Orthorhombic TbFeAg from first principles

The starting structure is that of EuRhIn (P21/m), with Eu replaced by Tb, Rh replaced by Fe, and In replaced by Ag.

VASP relaxed the atoms and the lattice in PBE, with PBE PAW potentials (Fe_pv, Ag, Tb_3), a 520 eV cutoff, Gaussian smearing of 0.1 eV and 4×7×3 k-points along the computed cell's own vectors. The spins are collinear and spin–orbit coupling is left out, so no moment has an orbital part. An atom's moment is the part within a sphere round it, so the atoms' moments needn't add up to the cell's. In a test, such moments on V to Ni lay typically 0.2 to 0.4 μB from measured ordered moments. In a test, a search of spin orders like the one below ended with antiparallel spins for three in four known antiferromagnets, and with parallel ones for seven in eight ferromagnets.

Computing times, on virtual CPUs of a shared Intel Xeon server
Method | k-points | Work | Runs | Total CPU time
PBE (VASP) | 4×7×3 | 1 cell of 12 atoms, relaxed | 7 | 6.8 h
A total includes any relaxation, mostly from another method's geometry, and further runs for band edges, spin states, other properties or references, whose cells and meshes can differ.

The 4f electrons of Tb are frozen in the core, as in Tb³⁺, so no computed moment includes theirs. By Hund's rules the free ion has 9 μB, from spin and orbit together, and a crystal's field can lower that. The PBE formation energy is against the pure elements, each relaxed by the same method, and has no fitted corrections. In a test on known compounds, such values lay typically 0.05 eV per atom from measured enthalpies, and over 0.18 in one case of ten.

The crystal is orthorhombic, Pnma (No. 62), with a = 7.070 Å, b = 4.048 Å, c = 8.338 Å. These and the sites are of the conventional cell, and the computed one has 12 atoms.

Element | Site | Position | Spin moment in PBE, without the 4f electrons of Tb (μB)
Fe | 4c | 0.2347, 1/4, 0.3632 | 2.42
Ag | 4c | 0.3571, 1/4, 0.0580 | 0.00
Tb | 4c | 0.0299, 3/4, 0.1784 | −0.38

Net spin moment of the 12-atom cell, without the 4f electrons of Tb: PBE gives 7.64 μB
Formation energy: PBE gives 0.083 eV/atom
Volume: PBE gives 19.89 Å³ per atom

In PBE the state given has antiparallel spins that don't cancel, and no gap or one of under 0.1 eV. Its spins started with sizes of 3 μB on Fe. The crystal was first relaxed from a start with parallel spins, and two other patterns of signs were then tried at that geometry. The first state is the one given. The nearest other had antiparallel spins that cancel, and lay 44 meV per atom of Fe above it. An order that wasn't tried may lie lower. The relaxation kept the symmetry of the atoms and their starting spins. Any distortions of under 0.02 Å were then averaged out.

As the formation energy is positive, the crystal is unstable against its elements in this method.